Monoclinic BeHgS2 from first principles

BeHgS2 was modelled from MgHgS2 (Cm) by replacing Mg by Be.

How was it computed?
The geometry is from HSE06 (our DFT code, 420 eV cutoff) under symmetry constraints. Values from r2SCAN (our DFT code) and the machine-learned potential MACE-MPA-0 follow a separate relaxation.

Computing times, on virtual CPUs of a shared AMD EPYC server
Method | k-points | One run
HSE06 (our DFT code) | 7×7×4 | 50 s on 4 CPUs
HSE06 (VASP) | 4×4×3 | not given
r2SCAN (our DFT code) | 7×7×4 | 71 s on 1 CPU
mBJ (VASP) | 7×7×4 | not given
DD-RSH-CAM (VASP) | 4×4×2 | not given
MACE-MPA-0 | n/a | under 1 s on 1 CPU
One run is the wall time to compute the 8-atom cell from scratch, at fixed geometry with those k-points, plus any analysis of its bands, orbitals and charges, which differs between methods. One run of DD-RSH-CAM (VASP) leaves out the run for its permittivity. Semilocal runs correct the energies, forces and stresses of HSE06 (VASP) for a coarse k-mesh, and a single run's time leaves them out.

Spin-orbit coupling is left out of the properties listed below, though the crystal holds Hg. The formation energy's elemental references include the S8 molecule.

What does the calculation predict?
Property | HSE06 | r2SCAN | MACE-MPA-0
Band gap (eV) | 2.12 | 1.49 | n/a
Formation energy (eV/atom) | −0.651 | −0.673 | −0.529
Volume per atom (Å³) | 19.23 | 19.32 | 19.61
Bulk modulus (GPa) | n/a | n/a | 63
Harmonic-mean electron mass (m_e) | n/a | 0.221 | n/a
Harmonic-mean hole mass (m_e) | n/a | 0.44 | n/a

In HSE06 the gap is direct; the valence edge is mainly S p; the conduction edge is mainly Hg s, S s and S p.

What is known of its stability?
At 0 K, PBEsol in our DFT code finds a vibration that is very soft or unstable.

Where are the atoms?
{"space_group": "Cm (No. 8)", "abc_angstrom": [12.426, 3.71, 6.744], "angles": [90, 98.22, 90], "sites": [["Be", "2a", 0.0027, 0, 0.0137], ["Be", "2a", 0.7417, 0, 0.2422], ["S", "2a", 0.9126, 0, 0.2573], ["S", "2a", 0.6971, 0, 0.5275], ["S", "2a", 0.461, 0, 0.855], ["S", "2a", 0.175, 0, 0.1003], ["Hg", "2a", 0.4916, 0, 0.4918], ["Hg", "2a", 0.2536, 0, 0.7782]]}